Crystal record: Zr2V2W3 (R-3m)

This crystal was modelled from Ti2V2W3 (R-3m) by replacing Ti by Zr.

r2SCAN: meta-GGA DFT, gave the structure
HSE06: hybrid DFT, relaxed for itself

Computing times, on virtual CPUs of a shared AMD EPYC server
Method | k-points | One run
r2SCAN | 10×10×10 | 94 s on 1 CPU
r2SCAN+D3(BJ) | 10×10×10 | 1.7 min on 2 CPUs
HSE06 | 8×8×8 | 45 s on 8 CPUs
One run is the wall time to compute the 7-atom cell from scratch, at fixed geometry with those k-points, plus any analysis of its bands, orbitals and charges, which differs between methods.

The resistivity is only the part that phonons cause in a perfect, ordered crystal, by the Boltzmann equation with harmonic phonons and no thermal expansion. In tests, half of 74 compounds measured 1.1 to 2 times r2SCAN's value, or 1.2 to 2.1 times PBEsol's, in part from their defects. A quarter measured more, carbides often several times as much, and a few about a third less than was computed. Spin-orbit coupling is left out, and can matter with W: in tests with Ta, W, Re, Ir and Pt, leaving it out put the resistivity 4 to 36% low. With a mean free path under about 3 nm a real metal's resistivity begins to saturate. That is left out, and may be why PBEsol puts titanium's and vanadium's about 25% high. Vanadium's is 60% high in r2SCAN, which makes its coupling too strong. The mean over directions is the inverse of the mean conductivity, and is near a polycrystal's value. HSE06 tends to make a metal's bands too wide and its moments too large, so a GGA is often nearer to measurement.

data_Zr2V2W3
_symmetry_space_group_name_H-M 'R-3m'
_symmetry_Int_Tables_number 166
_cell_length_a 4.594
_cell_length_b 4.594
_cell_length_c 19.119
_cell_angle_alpha 90
_cell_angle_beta 90
_cell_angle_gamma 120
loop_
_atom_site_label
_atom_site_fract_x
_atom_site_fract_y
_atom_site_fract_z
Zr1 0 0 0.4205
V1 0 0 0.2821
W1 0 0 0
W2 0 0 0.1459

Property | Method and value
Formation energy (eV/atom) | r2SCAN gives 0.117, HSE06 gives 0.139
Volume per atom (Å³) | r2SCAN gives 16.64, HSE06 gives 16.58
Resistivity from phonons at 300 K (mean over directions), in μΩ cm | r2SCAN gives 41.8

It has no band gap in r2SCAN, and the states at the Fermi level are mainly V d, W d and Zr d. It has none in HSE06 either.

At 0 K, r2SCAN finds no imaginary vibration in a supercell of 448 atoms. In r2SCAN it is unstable against its elements.